Crystal record: Tb3Co4Ge4 (Fmm2)

The starting structure is that of Ca3Ir4Ge4 (I-43m), with Ca replaced by Tb, and Ir replaced by Co.

VASP relaxed the atoms and the lattice in PBE, with PBE PAW potentials (Co, Ge_d, Tb_3), a 520 eV cutoff, Gaussian smearing of 0.1 eV and 5×5×3 k-points along the computed cell's own vectors. The spins are collinear and spin–orbit coupling is left out, so no moment has an orbital part. An atom's moment is the part within a sphere round it, so the atoms' moments needn't add up to the cell's. In a test, a search of spin orders like the one below ended with antiparallel spins for three in four known antiferromagnets, and with parallel ones for seven in eight ferromagnets.

Computing times, on virtual CPUs of a shared server
Method | k-points | Work | Runs | Total CPU time
PBE (VASP) | 5×5×3 | 1 cell of 22 atoms, relaxed | 7 | 4.9 h
A total includes any relaxation, mostly from another method's geometry, and further runs for band edges, spin states, other properties or references, whose cells and meshes can differ.

The relaxed crystal lies within 0.1 Å of the higher symmetry I-43m. In a test of crystals so near a higher symmetry, about one in twenty had stopped over 1 meV per atom short of its minimum. The 4f electrons of Tb are frozen in the core, as in Tb³⁺, so no computed moment includes theirs. By Hund's rules the free ion has 9 μB, from spin and orbit together, and a crystal's field can lower that. The PBE formation energy is against the pure elements, each relaxed by the same method, and has no fitted corrections. In a test on known compounds, such values lay typically 0.05 eV per atom from measured enthalpies, and over 0.18 in one case of ten. It doesn't show whether the crystal is stable against other compounds.

The crystal is orthorhombic (Fmm2). Its 22-atom cell in fractional coordinates:
a, b, c = 6.291, 6.291, 10.25 Å; α, β, γ = 90°, 90°, 109.37°
Co 0.252 0.9994 0
Co 0.9994 0.252 0
Co 0.8738 0.8738 0.1269
Co 0.3738 0.3738 0.3731
Co 0.752 0.4994 0.5
Co 0.4994 0.752 0.5
Co 0.3738 0.3738 0.6269
Co 0.8738 0.8738 0.8731
Ge 0.6138 0.9995 0
Ge 0.9995 0.6138 0
Ge 0.6926 0.6926 0.3072
Ge 0.1926 0.1926 0.1928
Ge 0.1138 0.4995 0.5
Ge 0.4995 0.1138 0.5
Ge 0.1926 0.1926 0.8072
Ge 0.6926 0.6926 0.6928
Tb 0.7515 0.2515 0.25
Tb 0.2515 0.7515 0.25
Tb 0.4996 0.4996 0
Tb 0.2515 0.7515 0.75
Tb 0.7515 0.2515 0.75
Tb 0.9996 0.9996 0.5

Spin moments in μB, without the 4f electrons of Tb, in the same order of atoms:
PBE: 0.44 0.44 0.49 −0.49 −0.44 −0.44 −0.49 0.49 −0.01 −0.01 0.00 0.00 0.01 0.01 0.00 0.00 0.00 0.00 0.00 0.00 0.00 0.00

Property | Method and value
Net spin moment of the 22-atom cell, without the 4f electrons of Tb | PBE gives 0.00 μB
Formation energy | PBE gives −0.582 eV/atom
Volume | PBE gives 17.40 Å³ per atom

In PBE the state given has antiparallel spins that cancel, and no gap or one of under 0.1 eV. Its spins started with sizes of 2.5 μB on Co. The cell was doubled to hold this order. The crystal was first relaxed from a start with parallel spins, and two other patterns of signs were then tried at that geometry. The lower lay 3 meV per atom of Co below the first state, so it was relaxed in its turn and is the one given. The first had parallel spins, with a net moment of 2.26 μB for this cell. So small a difference leaves the true order open. The relaxation kept the symmetry of the atoms and their starting spins. Any distortions of under 0.02 Å were then averaged out. The crystal started in the space group I-43m and ended in Fmm2. That change may belong to this one state at 0 K, and need not be seen in a sample.